Relaxed structures: MgZnGe2O6

In MgZnGe2O6, a fraction x of the Ge atoms was replaced by Si. Every composition used one cell of 10 atoms with 2 of these sites, and the atoms and the lattice relaxed.

MgZnSiGeO6 (R3), relaxed in PBEsol (VASP):
{"group": "R3", "cell": {"a": 4.865, "c": 13.721}, "sites": [["Ge", "3a", 0, 0, 0.1547], ["Mg", "3a", 0, 0, 0.3581], ["O", "9b", 0, 0.38, 0.5776], ["O", "9b", 0.0157, 0.7114, 0.7608], ["Si", "3a", 0, 0, 0.842], ["Zn", "3a", 0, 0, 0.6302]]}
